Relaxed structures from a DFT study of H on O's site in BeO (P63mc)

They can include metastable forms and reference structures, such as a clean host or a free molecule. Learned potentials proposed many of the starting structures, and made any amorphous part.

A periodic cell (Be52HO51, charge -1), relaxed in r2SCAN:
104
Lattice="6.7271 6.991 0 -2.6908 9.3213 0 4.0363 2.3303 8.741" pbc="T T T"
Be 1.327 3.861 0.02
Be 0.002 6.204 0.016
Be 2.692 6.209 0.005
Be 5.396 6.235 0.021
Be 1.358 8.543 0.011
Be 4.061 8.541 0.018
Be 2.697 10.873 0.018
Be 5.394 10.857 0.009
Be 1.343 13.21 0.013
Be 4.035 13.208 0.014
H 0.458 1.53 0.996
O -1.373 8.579 1.631
O -0.008 10.885 1.649
O 1.305 3.844 1.674
O 4.032 3.892 1.665
O -0.015 6.222 1.666
O 2.678 6.209 1.673
O 5.393 6.262 1.672
O 1.337 8.547 1.662
O 4.047 8.545 1.668
O 2.688 10.873 1.667
O 5.385 10.853 1.659
O 4.032 13.212 1.663
Be 1.193 0.869 2.122
Be 2.665 3.098 2.193
Be 1.324 5.419 2.2
Be 4.037 5.458 2.196
Be -0.025 7.796 2.194
Be 2.687 7.768 2.199
Be 1.318 10.1 2.196
Be 4.047 10.084 2.206
Be 2.685 12.43 2.191
Be 5.383 12.42 2.197
Be 4.032 14.794 2.192
Be 5.391 7.831 2.325
Be 6.67 10.016 2.293
O 2.68 3.107 3.847
O 4.024 5.424 3.848
O -0.017 7.767 3.846
Be 6.686 8.551 3.822
O 1.339 10.1 3.841
O 2.688 12.428 3.839
O 5.37 12.437 3.844
O 4.027 14.769 3.84
O 1.346 5.446 3.85
O 5.274 7.714 3.946
O 8.108 7.746 3.871
O 2.663 7.776 3.852
O 4.037 10.095 3.857
O 6.72 10.193 3.929
Be 1.34 3.894 4.408
Be 4.022 3.877 4.363
Be 2.682 6.223 4.372
Be 5.368 6.203 4.409
Be 1.323 8.548 4.375
Be 4.009 8.542 4.425
Be -0.024 10.869 4.382
Be 2.685 10.861 4.358
Be 5.374 10.887 4.418
Be 4.041 13.222 4.358
Be 6.722 13.208 4.375
Be 5.369 15.559 4.388
O 4.042 3.88 6.011
O 2.683 6.222 6.02
O 5.386 6.2 6.041
O 1.337 8.543 6.032
O 9.423 8.547 6.033
O 2.69 10.846 5.99
O 8.084 10.886 6.049
O 4.06 13.214 5.992
O 6.731 13.207 6.032
O 5.38 15.531 6.043
O 4.016 8.546 6.062
O 5.365 10.886 6.058
O 6.724 8.546 6.153
Be 2.685 3.098 6.547
Be 4.037 5.455 6.529
Be 2.733 12.401 6.467
Be 2.684 7.768 6.577
Be 5.409 7.779 6.563
Be 8.044 7.787 6.559
Be 1.338 10.099 6.559
Be 4.036 10.091 6.576
Be 6.727 10.066 6.561
Be 5.387 12.431 6.571
Be 8.073 12.427 6.571
Be 4.038 14.76 6.564
Be 6.719 14.764 6.569
O 2.788 12.367 8.045
O 4.033 5.452 8.148
O 6.726 5.432 8.215
O 2.683 7.76 8.227
O 5.374 7.752 8.248
O 8.092 7.768 8.245
O 4.048 10.082 8.224
O 6.742 10.107 8.243
O 9.445 10.102 8.192
O 5.399 12.432 8.22
O 8.08 12.429 8.221
O 6.729 14.756 8.222
O 8.08 17.088 8.211
Be 4.142 3.859 8.489
Be 2.703 10.882 8.722
Be 4.03 13.195 8.738

A periodic cell (Be52HO51, charge -2, atomic moments summing to 0.6 μB), relaxed in r2SCAN:
104
Lattice="6.7271 6.991 0 -2.6908 9.3213 0 4.0363 2.3303 8.741" pbc="T T T"
Be -0.05 1.58 0.039
Be 1.331 3.854 0.007
Be 5.387 6.219 0.021
Be 1.349 8.528 0.002
Be -1.351 8.557 0.023
Be -0.012 10.855 0.025
Be 2.709 10.851 0.032
Be 1.352 13.188 0.018
Be 4.044 13.203 0.011
O 5.315 11.008 1.546
O 1.338 3.824 1.632
O 0.006 6.213 1.646
O 2.673 6.171 1.65
O 5.396 6.225 1.649
O 3.925 8.49 1.576
O 4.044 3.872 1.658
O -1.34 8.541 1.665
O 1.33 8.521 1.653
O 0.032 10.853 1.661
O 2.693 10.863 1.655
O 4.027 13.235 1.654
Be 6.724 9.623 1.997
Be 5.544 7.963 2.136
Be 2.667 3.078 2.189
Be 1.319 5.362 2.177
Be 4.055 5.447 2.177
Be 2.683 7.735 2.169
Be -0.003 7.76 2.187
Be 4.23 9.997 2.187
Be -1.382 10.135 2.228
Be 1.377 10.081 2.185
Be 2.708 12.399 2.178
Be 5.38 12.424 2.167
Be 4.029 14.786 2.19
H 5.583 9.243 2.585
O 2.716 3.079 3.848
O 1.36 5.417 3.834
O 4.047 5.41 3.834
O 0.018 7.737 3.845
O 2.701 7.746 3.834
O 1.375 10.074 3.845
O 2.71 12.409 3.838
O 5.394 12.415 3.838
O 5.38 7.69 3.93
O 8.147 7.702 3.916
O 4.051 10.082 3.868
O 4.055 14.733 3.851
O 6.783 10.123 4.02
Be 6.754 8.537 4.283
Be 1.364 3.863 4.392
Be 4.05 3.86 4.357
Be 2.701 6.197 4.352
Be 5.398 6.188 4.38
Be 1.363 8.523 4.366
Be 4.073 8.515 4.368
Be 0.026 10.845 4.384
Be 2.721 10.85 4.362
Be 5.427 10.844 4.375
Be 4.056 13.181 4.368
Be 6.74 13.174 4.364
Be 5.403 15.503 4.394
O 4.052 3.865 6.004
O 2.7 6.209 6
O 5.399 6.18 6.032
O 1.35 8.532 6.02
O 4.045 8.533 6.032
O 9.438 8.526 6.033
O 2.697 10.861 6.027
O 8.109 10.874 6.049
O 4.047 13.186 6.027
O 6.737 13.186 6.021
O 5.394 15.5 6.048
O 6.746 8.509 6.054
O 5.378 10.871 6.051
Be 4.046 5.424 6.535
Be 5.403 7.747 6.548
Be 2.704 7.762 6.548
Be 6.74 10.07 6.53
Be 2.707 3.092 6.556
Be 8.078 7.751 6.561
Be 1.356 10.087 6.566
Be 4.044 10.087 6.562
Be 2.694 12.416 6.564
Be 5.39 12.409 6.57
Be 8.089 12.413 6.56
Be 4.042 14.734 6.573
Be 6.739 14.736 6.567
O 4.039 5.462 8.135
O 6.738 5.416 8.215
O 8.08 7.745 8.218
O 2.69 7.789 8.172
O 5.38 7.75 8.21
O 4.031 10.094 8.213
O 6.71 10.07 8.188
O 9.406 10.065 8.168
O 2.689 12.421 8.2
O 5.385 12.416 8.215
O 8.07 12.419 8.184
O 6.738 14.743 8.213
O 8.079 17.083 8.21
Be 4.035 8.534 8.739
Be 6.725 8.524 8.74
Be 8.069 10.853 8.73
Be 9.421 13.208 8.733

A periodic cell (Be52HO51, charge +1), relaxed in HSE06:
104
Lattice="6.7271 6.991 0 -2.6908 9.3213 0 4.0363 2.3303 8.741" pbc="T T T"
O 1.339 3.876 1.645
O 4.034 3.882 1.645
O 0 6.213 1.643
O 2.693 6.215 1.645
O 5.386 6.225 1.645
O 1.345 8.546 1.644
O 4.046 8.544 1.643
O -1.349 8.555 1.644
O -0.009 10.874 1.645
O 2.697 10.874 1.642
O 5.388 10.869 1.643
O 4.035 13.21 1.644
H 6.727 8.546 1.68
Be 2.696 3.109 2.185
Be 4.026 5.424 2.18
Be 1.35 5.454 2.182
Be 5.256 7.697 2.231
Be 0.011 7.756 2.181
Be 2.675 7.766 2.183
Be -1.219 10.025 2.231
Be 1.366 10.096 2.181
Be 4.034 10.102 2.188
Be 6.725 10.243 2.23
Be 2.692 12.428 2.18
Be 5.375 12.447 2.182
Be 4.036 14.755 2.185
O 2.692 3.109 3.83
O 1.347 5.436 3.827
O 4.039 5.437 3.828
O -0.001 7.769 3.826
O 2.691 7.767 3.827
O 5.384 7.769 3.819
O 8.073 7.769 3.819
O 1.344 10.098 3.826
O 4.037 10.097 3.831
O 6.727 10.097 3.819
O 2.691 12.43 3.83
O 5.383 12.429 3.828
O 4.037 14.759 3.828
Be 1.355 3.89 4.37
Be 4.04 3.884 4.36
Be 2.691 6.216 4.364
Be 5.385 6.203 4.371
Be 1.344 8.545 4.368
Be 6.728 8.546 4.365
Be 4.024 8.551 4.374
Be 0.012 10.882 4.37
Be 2.69 10.876 4.361
Be 5.369 10.883 4.373
Be 4.037 13.204 4.363
Be 6.729 13.207 4.367
Be 5.381 15.523 4.374
O 4.036 3.885 6.024
O 2.69 6.216 6.013
O 5.384 6.218 6.013
O 1.348 8.546 6.015
O 4.037 8.546 6.014
O 6.727 8.545 6.006
O 9.416 8.544 6.013
O 2.693 10.874 6.011
O 5.384 10.875 6.013
O 8.069 10.875 6.012
O 4.04 13.205 6.013
O 6.729 13.206 6.013
O 5.381 15.537 6.015
Be 2.677 3.101 6.521
Be 4.035 5.454 6.52
Be 2.69 7.77 6.55
Be 5.381 7.772 6.55
Be 8.071 7.766 6.549
Be 1.347 10.095 6.545
Be 4.039 10.098 6.55
Be 6.724 10.097 6.55
Be 2.706 12.42 6.519
Be 5.387 12.429 6.549
Be 8.07 12.432 6.548
Be 4.039 14.758 6.547
Be 6.73 14.759 6.548
O 4.038 5.432 8.2
O 6.726 5.437 8.2
O 2.691 7.765 8.203
O 5.383 7.766 8.201
O 8.076 7.769 8.201
O 4.035 10.1 8.201
O 6.73 10.098 8.201
O 9.424 10.1 8.2
O 2.688 12.432 8.199
O 5.379 12.43 8.201
O 8.075 12.428 8.202
O 6.728 14.76 8.2
O 8.074 17.092 8.199
Be 4.038 3.883 8.496
Be 5.39 6.219 8.727
Be 4.036 8.544 8.73
Be 6.729 8.545 8.731
Be 9.42 8.536 8.727
Be 2.69 10.867 8.726
Be 5.381 10.876 8.73
Be 8.066 10.881 8.726
Be 4.044 13.212 8.727
Be 6.726 13.208 8.729
Be 9.411 13.209 8.726
Be 5.385 15.535 8.731
Be 8.071 15.536 8.731

A periodic cell (Be52HO51, net moment 1 μB), relaxed in HSE06:
104
Lattice="6.7271 6.991 0 -2.6908 9.3213 0 4.0363 2.3303 8.741" pbc="T T T"
Be 1.337 3.861 0.013
Be 5.394 6.235 0.011
Be 2.699 10.878 0
Be 5.384 10.867 0.003
H 0.315 1.367 1.29
O 4.027 3.898 1.648
O -0.001 6.21 1.649
O -1.332 8.531 1.629
O 1.338 8.543 1.643
O 3.994 8.548 1.645
O 0.024 10.874 1.63
O 2.693 10.883 1.649
O 5.357 10.911 1.648
O 4.021 13.232 1.646
O 1.298 3.836 1.667
O 2.679 6.204 1.651
O 5.392 6.283 1.665
Be -1.277 10.063 2.123
Be 2.674 3.105 2.181
Be 1.332 5.417 2.186
Be 4.038 5.456 2.184
Be 0.004 7.758 2.178
Be 2.667 7.76 2.183
Be 1.36 10.097 2.175
Be 4.042 10.097 2.189
Be 2.684 12.438 2.178
Be 5.366 12.454 2.18
Be 4.027 14.79 2.18
Be 5.31 7.855 2.28
Be 6.618 10.119 2.282
O 2.683 3.11 3.831
O 1.343 5.444 3.835
O 4.029 5.438 3.833
O -0.009 7.773 3.829
O 2.675 7.771 3.836
O 8.053 7.78 3.782
O 1.335 10.099 3.824
O 4.029 10.101 3.842
O 2.686 12.433 3.828
O 5.374 12.441 3.831
O 4.028 14.772 3.829
O 5.333 7.753 3.896
O 6.718 10.148 3.898
Be 6.699 8.561 4.329
Be 1.347 3.901 4.386
Be 4.03 3.885 4.356
Be 2.685 6.219 4.369
Be 5.368 6.207 4.384
Be 1.334 8.547 4.366
Be 4.01 8.551 4.397
Be -0.013 10.88 4.351
Be 2.682 10.874 4.354
Be 5.362 10.895 4.394
Be 4.036 13.219 4.353
Be 6.723 13.211 4.368
Be 5.371 15.546 4.355
O 4.041 3.881 6.007
O 2.692 6.216 6.022
O 5.381 6.205 6.029
O 1.341 8.546 6.017
O 4.028 8.545 6.036
O 6.726 8.543 6.013
O 9.412 8.546 6.005
O 2.688 10.863 5.995
O 5.373 10.882 6.033
O 8.079 10.881 6.032
O 4.052 13.215 5.994
O 6.731 13.21 6.018
O 5.38 15.546 6.01
Be 2.693 3.105 6.54
Be 4.037 5.436 6.546
Be 1.34 10.1 6.544
Be 6.727 10.094 6.549
Be 2.719 12.415 6.493
Be 2.686 7.768 6.56
Be 5.384 7.764 6.555
Be 8.069 7.775 6.551
Be 4.033 10.096 6.556
Be 5.388 12.434 6.552
Be 8.075 12.432 6.559
Be 4.04 14.762 6.55
Be 6.724 14.764 6.551
O 2.759 12.392 8.106
O 4.041 5.414 8.204
O 6.732 5.436 8.204
O 2.69 7.762 8.207
O 5.384 7.751 8.213
O 8.083 7.776 8.209
O 4.046 10.083 8.202
O 6.734 10.091 8.201
O 9.442 10.103 8.199
O 5.4 12.427 8.2
O 8.078 12.427 8.207
O 6.728 14.762 8.203
O 8.075 17.094 8.198
Be 4.12 3.834 8.588
Be 4.04 8.534 8.738
Be 6.728 8.538 8.739
Be 2.705 10.865 8.713
Be 5.39 10.87 8.731
Be 8.08 10.874 8.738
Be 4.056 13.201 8.714
Be 5.384 15.543 8.739
Be 8.071 15.541 8.736

A periodic cell (Be52HO51, charge -1), relaxed in HSE06:
104
Lattice="6.7271 6.991 0 -2.6908 9.3213 0 4.0363 2.3303 8.741" pbc="T T T"
Be 1.345 3.862 0.011
Be 5.396 6.225 0.011
Be 2.716 10.864 0.005
Be 0.044 1.529 0.05
O 1.349 3.866 1.641
O 4.049 3.877 1.636
O 0.016 6.228 1.629
O 2.687 6.188 1.631
O 5.39 6.221 1.641
O -1.334 8.538 1.626
O 1.341 8.537 1.627
O 3.952 8.488 1.552
O 0.024 10.868 1.629
O 2.717 10.865 1.639
O 5.39 10.978 1.554
O 4.041 13.225 1.629
Be 2.682 7.744 2.148
Be -1.381 10.124 2.099
Be 5.392 12.45 2.147
Be 2.685 3.1 2.162
Be 1.343 5.407 2.165
Be 4.056 5.444 2.164
Be 0.006 7.773 2.163
Be 5.433 7.937 2.184
Be 4.193 10.008 2.185
Be 6.608 9.966 2.185
Be 1.377 10.095 2.16
Be 2.711 12.409 2.16
Be 4.031 14.781 2.163
H 5.516 9.243 2.591
O 2.713 3.099 3.82
O 1.362 5.438 3.823
O 4.047 5.422 3.821
O 0.011 7.764 3.817
O 2.703 7.761 3.815
O 8.077 7.765 3.798
O 1.356 10.091 3.817
O 2.708 12.422 3.819
O 5.398 12.422 3.814
O 4.053 14.745 3.822
O 5.392 7.708 3.891
O 4.038 10.097 3.858
O 6.784 10.116 3.893
Be 4.052 3.872 4.346
Be 2.708 6.209 4.348
Be 1.358 8.541 4.344
Be 0.004 10.867 4.337
Be 2.703 10.868 4.349
Be 4.055 13.195 4.347
Be 6.741 13.198 4.347
Be 5.389 15.537 4.34
Be 1.375 3.884 4.365
Be 5.394 6.188 4.366
Be 4.06 8.529 4.362
Be 6.735 8.537 4.355
Be 5.408 10.865 4.362
O 4.054 3.873 6
O 2.709 6.211 6.002
O 5.395 6.189 6.023
O 1.355 8.541 5.997
O 4.05 8.538 6.013
O 6.743 8.53 6.016
O 9.427 8.538 5.999
O 2.699 10.869 6.006
O 5.393 10.874 6.013
O 8.1 10.874 6.02
O 4.056 13.197 6.002
O 6.741 13.201 6
O 5.395 15.531 6.003
Be 2.714 3.102 6.548
Be 2.704 7.768 6.532
Be 5.395 7.75 6.541
Be 8.087 7.762 6.544
Be 1.353 10.096 6.538
Be 4.047 10.093 6.537
Be 6.741 10.087 6.529
Be 2.707 12.422 6.535
Be 5.399 12.423 6.544
Be 8.09 12.425 6.54
Be 4.051 14.749 6.546
Be 6.74 14.753 6.538
Be 4.051 5.419 6.551
O 4.049 5.418 8.193
O 6.744 5.429 8.193
O 2.701 7.782 8.164
O 5.388 7.751 8.192
O 8.087 7.762 8.193
O 4.046 10.094 8.185
O 6.723 10.077 8.165
O 9.442 10.092 8.191
O 2.72 12.416 8.174
O 5.401 12.423 8.191
O 8.084 12.425 8.174
O 6.741 14.754 8.188
O 8.081 17.088 8.185
Be 4.047 8.541 8.72
Be 6.733 8.529 8.724
Be 2.699 10.873 8.723
Be 5.393 10.867 8.72
Be 8.07 10.856 8.7
Be 4.052 13.2 8.73
Be 9.432 13.217 8.703
Be 5.396 15.53 8.734
Be 8.082 15.538 8.724

A periodic cell (Be52HO51, charge -2, net moment 1 μB), relaxed in HSE06:
104
Lattice="6.7271 6.991 0 -2.6908 9.3213 0 4.0363 2.3303 8.741" pbc="T T T"
Be 1.329 3.866 0.012
Be 0 6.204 0.008
Be 5.386 6.212 0.011
Be 1.347 8.542 0.002
Be 4.054 8.532 0.004
Be -0.003 10.866 0.015
Be 2.697 10.858 0.008
Be 1.337 13.197 0.007
Be 4.034 13.196 0.005
H 0.759 2.059 0.999
O 2.688 6.225 1.65
O -1.374 8.53 1.604
O 1.341 8.541 1.648
O 4.05 8.527 1.648
O 5.425 10.836 1.637
O 0.102 10.899 1.606
O 4.04 13.184 1.648
O 4.038 3.868 1.655
O 1.375 3.953 1.662
O 5.336 6.149 1.651
O -0.011 6.226 1.655
O 2.731 10.853 1.652
Be 0.773 1.03 1.867
Be 2.672 3.062 2.173
Be 4.016 5.411 2.181
Be 1.346 5.462 2.185
Be 5.411 7.725 2.209
Be -0.043 7.816 2.177
Be 2.694 7.769 2.177
Be 1.327 10.1 2.177
Be 4.078 10.068 2.179
Be 6.795 10.052 2.229
Be 2.692 12.411 2.171
Be 5.393 12.409 2.175
Be 4.036 14.784 2.168
Be 6.737 8.514 3.727
O 2.68 3.095 3.839
O 1.343 5.449 3.841
O 4.016 5.413 3.838
O -0.014 7.76 3.834
O 2.671 7.768 3.833
O 1.346 10.086 3.834
O 4.045 10.084 3.834
O 2.689 12.412 3.824
O 5.375 12.423 3.826
O 4.026 14.749 3.83
O 5.292 7.713 3.874
O 6.721 10.174 3.881
O 8.088 7.733 3.982
Be 2.686 10.849 4.346
Be 4.037 13.206 4.345
Be 1.34 3.878 4.381
Be 4.02 3.862 4.351
Be 2.682 6.215 4.358
Be 5.373 6.204 4.376
Be 1.324 8.541 4.359
Be 4.029 8.528 4.386
Be -0.043 10.848 4.365
Be 5.384 10.867 4.388
Be 6.72 13.206 4.36
Be 5.366 15.558 4.381
O 4.038 3.872 5.995
O 2.679 6.216 6.003
O 5.383 6.198 6.017
O 1.334 8.533 6.018
O 4.02 8.537 6.035
O 9.431 8.54 6.036
O 2.691 10.844 5.986
O 5.369 10.873 6.034
O 8.075 10.877 6.027
O 4.046 13.199 5.987
O 6.725 13.195 6.017
O 5.377 15.504 6.051
O 6.713 8.543 6.181
Be 2.685 3.09 6.537
Be 4.034 5.44 6.518
Be 8.039 7.775 6.535
Be 1.335 10.09 6.549
Be 2.711 12.4 6.489
Be 2.684 7.763 6.556
Be 5.406 7.774 6.558
Be 4.036 10.084 6.557
Be 6.725 10.058 6.559
Be 5.379 12.418 6.554
Be 8.07 12.418 6.552
Be 4.032 14.75 6.556
Be 6.715 14.749 6.561
O 4.014 5.454 8.126
O 2.749 12.368 8.08
O 6.717 5.433 8.196
O 8.084 7.75 8.229
O 2.682 7.758 8.206
O 5.362 7.751 8.231
O 4.043 10.077 8.201
O 6.731 10.112 8.235
O 9.414 10.089 8.169
O 5.398 12.421 8.193
O 8.079 12.422 8.2
O 6.728 14.742 8.213
O 8.071 17.068 8.193
Be 4.109 3.843 8.622
Be 6.727 8.536 8.719
Be 2.687 10.868 8.733
Be 9.432 13.183 8.73

A periodic cell (Be52HO51, charge -3), relaxed in HSE06:
104
Lattice="6.7271 6.991 0 -2.6908 9.3213 0 4.0363 2.3303 8.741" pbc="T T T"
Be 1.345 8.54 0.002
Be -1.348 8.571 0.005
Be -0.023 10.865 0.01
Be 2.696 10.873 0.018
Be 1.347 13.208 0.016
Be 4.041 13.224 0.006
O 3.834 8.597 1.548
O 5.21 11.046 1.534
O 1.337 3.803 1.618
O -0.002 6.205 1.644
O 2.675 6.191 1.639
O 5.427 6.276 1.623
O -1.321 8.528 1.65
O 2.648 10.909 1.643
O 4.008 13.275 1.648
O 4.037 3.905 1.657
O 1.297 8.535 1.652
O 0.028 10.858 1.651
Be 5.948 7.944 1.881
Be 6.902 9.484 1.865
Be 4.135 10.047 2.139
Be 2.679 3.083 2.181
Be 1.319 5.363 2.163
Be 4.066 5.5 2.166
Be -0.003 7.75 2.184
Be 2.682 7.772 2.152
Be 1.364 10.094 2.175
Be 2.694 12.436 2.169
Be 5.354 12.435 2.16
Be 4.037 14.814 2.187
Be -1.332 10.087 2.26
H 5.693 9.18 2.406
Be 6.731 8.55 3.744
O 2.717 3.089 3.834
O 1.362 5.422 3.818
O 4.054 5.431 3.821
O 0.024 7.731 3.841
O 2.696 7.761 3.823
O 1.39 10.084 3.833
O 4.066 10.087 3.83
O 2.714 12.425 3.828
O 5.389 12.426 3.83
O 4.059 14.754 3.846
O 5.521 17.004 3.92
O 5.38 7.718 4.02
O 6.771 10.126 4.043
Be 4.05 3.88 4.342
Be 2.703 6.215 4.333
Be 2.734 10.855 4.341
Be 1.346 3.857 4.388
Be 5.409 6.233 4.39
Be 1.365 8.531 4.355
Be 4.095 8.523 4.356
Be 5.431 10.837 4.364
Be 0.034 10.852 4.391
Be 4.06 13.202 4.356
Be 6.74 13.175 4.352
Be 5.411 15.517 4.405
O 4.049 3.881 5.987
O 2.693 6.227 5.981
O 5.401 6.178 6.043
O 1.343 8.543 6.011
O 9.446 8.538 6.027
O 4.029 8.556 6.04
O 2.7 10.871 6.002
O 5.364 10.887 6.047
O 8.107 10.896 6.034
O 4.048 13.2 6.01
O 6.732 13.198 6.009
O 5.395 15.507 6.051
O 6.752 8.524 6.206
Be 2.69 3.104 6.529
Be 4.04 5.446 6.517
Be 2.703 7.779 6.54
Be 5.419 7.773 6.524
Be 1.357 10.102 6.549
Be 6.733 10.06 6.519
Be 2.699 12.425 6.535
Be 8.084 12.426 6.545
Be 8.061 7.775 6.563
Be 4.044 10.097 6.558
Be 5.386 12.416 6.56
Be 4.044 14.747 6.569
Be 6.734 14.748 6.563
O 4.014 5.48 8.11
O 9.377 10.081 8.121
O 6.732 5.427 8.21
O 2.68 7.804 8.166
O 5.361 7.75 8.227
O 8.098 7.751 8.24
O 4.029 10.101 8.208
O 6.696 10.102 8.194
O 2.7 12.423 8.152
O 5.377 12.432 8.207
O 8.053 12.446 8.159
O 6.735 14.763 8.21
O 8.082 17.1 8.19
Be 3.968 3.922 8.708
Be 5.35 6.194 8.729
Be 4.03 8.537 8.734
Be 6.719 8.543 8.708
Be 9.425 8.575 8.737
Be 8.042 10.883 8.738
Be 9.391 13.222 8.738

A periodic cell (Be52HO51, charge -5), relaxed in HSE06:
104
Lattice="6.7271 6.991 0 -2.6908 9.3213 0 4.0363 2.3303 8.741" pbc="T T T"
Be 2.761 10.881 0.022
Be 1.353 13.208 0.021
Be 4.089 13.253 0.008
Be 5.395 6.261 0.057
Be 4.079 8.554 0.051
Be -1.776 8.954 0.191
Be 5.531 10.297 0.221
Be 6.392 8.372 0.323
H 0.862 1.986 0.999
O 1.405 3.943 1.616
O 0.17 10.908 1.59
O 4.039 3.868 1.672
O 5.284 6.126 1.718
O -0.005 6.228 1.672
O 2.668 6.222 1.677
O -1.362 8.502 1.719
O 1.325 8.546 1.674
O 3.922 8.53 1.718
O 2.737 10.875 1.673
O 5.343 10.921 1.724
O 4.029 13.22 1.674
Be 0.756 0.846 1.81
Be 6.623 9.629 1.838
Be 5.386 7.783 2.128
Be 2.634 3.049 2.155
Be 1.321 5.412 2.167
Be 3.981 5.4 2.209
Be -0.03 7.794 2.18
Be 2.641 7.758 2.212
Be 1.349 10.106 2.176
Be 4.065 10.088 2.22
Be 2.694 12.426 2.179
Be 5.395 12.423 2.177
Be 4.01 14.775 2.208
Be 6.792 8.564 3.67
O 2.682 3.093 3.841
O 1.339 5.441 3.84
O 1.36 10.093 3.842
O 2.697 12.423 3.839
O 4.006 5.417 3.863
O 5.309 7.734 3.852
O 0.005 7.759 3.865
O 2.661 7.766 3.866
O 4.037 10.094 3.869
O 5.385 12.446 3.853
O 4.029 14.757 3.853
O 8.101 7.732 4.042
O 6.715 10.13 4.002
Be 1.309 3.859 4.37
Be 4.02 3.867 4.373
Be 2.668 6.216 4.379
Be 5.385 6.239 4.367
Be 4.052 8.534 4.396
Be 1.332 8.552 4.389
Be -0.034 10.851 4.377
Be 2.696 10.856 4.378
Be 5.412 10.859 4.4
Be 4.053 13.216 4.364
Be 6.733 13.204 4.377
Be 5.383 15.563 4.403
O 4.056 3.889 6.002
O 2.679 6.242 5.995
O 5.431 6.232 5.984
O 4.052 8.548 6.024
O 1.342 8.562 6.029
O 9.452 8.55 6.026
O 2.701 10.851 5.995
O 8.094 10.911 6.018
O 4.082 13.23 5.977
O 6.754 13.217 6.032
O 5.381 10.909 6.052
O 5.408 15.514 6.07
O 6.745 8.563 6.228
Be 2.69 3.109 6.522
Be 4.066 5.493 6.525
Be 2.752 12.418 6.529
Be 2.716 7.794 6.619
Be 5.429 7.801 6.585
Be 8.063 7.795 6.566
Be 1.357 10.122 6.584
Be 4.063 10.104 6.628
Be 6.745 10.086 6.576
Be 5.405 12.434 6.581
Be 8.109 12.436 6.581
Be 4.054 14.769 6.563
Be 6.746 14.768 6.588
O 4.096 5.681 8.026
O 2.968 12.347 8.025
O 9.28 10.029 8.079
O 6.766 5.447 8.184
O 5.415 7.789 8.236
O 2.689 7.944 8.178
O 4.185 10.05 8.188
O 5.488 12.447 8.203
O 8.102 12.418 8.21
O 6.761 14.768 8.231
O 8.033 17.133 8.211
O 8.086 7.746 8.256
O 6.755 10.132 8.257
Be 5.383 6.236 8.73
Be 4.037 8.578 8.724
Be 6.736 8.563 8.726
Be 5.391 10.872 8.738
Be 4.084 13.193 8.735

A periodic cell (Be52HO51, charge -4, net moment 1 μB), relaxed in HSE06:
104
Lattice="6.7271 6.991 0 -2.6908 9.3213 0 4.0363 2.3303 8.741" pbc="T T T"
Be 1.338 3.839 0.025
Be 0.031 6.228 0.01
Be 5.367 6.251 0.042
Be 4.021 8.553 0.014
Be 0.034 10.84 0.023
Be 2.717 10.872 0.024
Be 5.402 10.877 0.009
Be 1.343 13.205 0.022
Be 4.056 13.259 0.034
Be -0.236 1.547 0.11
Be -1.767 9.004 0.314
H 0.831 2.176 1.022
O 0.212 10.925 1.593
O 4.046 3.872 1.674
O 1.41 3.969 1.679
O 5.297 6.124 1.691
O 0.028 6.184 1.673
O 2.688 6.227 1.666
Be 7.217 8.163 1.734
O -1.329 8.334 1.669
O 1.344 8.531 1.664
O 3.979 8.536 1.663
O 2.761 10.856 1.668
O 5.402 10.904 1.653
O 4.024 13.176 1.674
Be 5.396 7.748 2.126
Be 2.683 3.037 2.174
Be 4.004 5.401 2.204
Be 1.362 5.451 2.196
Be -0.017 7.766 2.174
Be 2.674 7.769 2.191
Be 6.788 10.033 2.173
Be 1.352 10.09 2.18
Be 4.095 10.075 2.186
Be 2.695 12.405 2.185
Be 5.399 12.434 2.185
Be 4.043 14.777 2.204
Be 6.797 8.488 3.661
O 1.365 10.08 3.848
O 4.061 10.085 3.843
O 2.697 12.41 3.843
O 5.39 12.436 3.841
O 2.694 3.087 3.853
O 1.357 5.449 3.857
O 4.017 5.409 3.864
O 5.308 7.716 3.864
O 0.014 7.753 3.87
O 2.679 7.763 3.855
O 6.732 10.17 3.865
O 4.026 14.749 3.861
O 8.102 7.732 4.111
Be 1.34 3.869 4.37
Be 4.03 3.857 4.378
Be 2.691 6.214 4.38
Be 5.384 6.219 4.383
Be 1.339 8.544 4.386
Be 4.058 8.524 4.389
Be -0.026 10.841 4.39
Be 2.703 10.841 4.37
Be 5.407 10.863 4.386
Be 4.049 13.21 4.362
Be 6.737 13.209 4.378
Be 5.382 15.554 4.395
O 4.054 3.868 6.013
O 2.688 6.22 6.017
O 5.396 6.197 6.027
O 1.348 8.546 6.049
O 4.034 8.521 6.027
O 2.71 10.832 5.991
O 5.391 10.884 6.021
O 8.072 10.889 6.008
O 4.079 13.207 5.98
O 6.747 13.205 6.029
O 9.458 8.549 6.054
O 5.396 15.492 6.082
O 6.716 8.55 6.218
Be 2.682 3.1 6.525
Be 4.05 5.428 6.546
Be 8.051 7.78 6.529
Be 2.764 12.382 6.537
Be 2.702 7.776 6.579
Be 5.415 7.772 6.583
Be 1.364 10.123 6.605
Be 4.064 10.079 6.613
Be 6.726 10.063 6.576
Be 5.398 12.417 6.572
Be 8.082 12.422 6.56
Be 4.048 14.744 6.574
Be 6.733 14.758 6.591
O 2.953 12.327 8.039
O 4 5.482 8.13
O 9.296 10.096 8.104
O 6.739 5.433 8.202
O 5.384 7.71 8.243
O 8.077 7.749 8.242
O 2.686 7.788 8.22
O 4.197 9.989 8.163
O 6.746 10.114 8.242
O 5.47 12.421 8.194
O 8.088 12.444 8.204
O 6.746 14.762 8.236
O 8.034 17.127 8.23
Be 6.726 8.533 8.718
Be 5.37 10.849 8.736
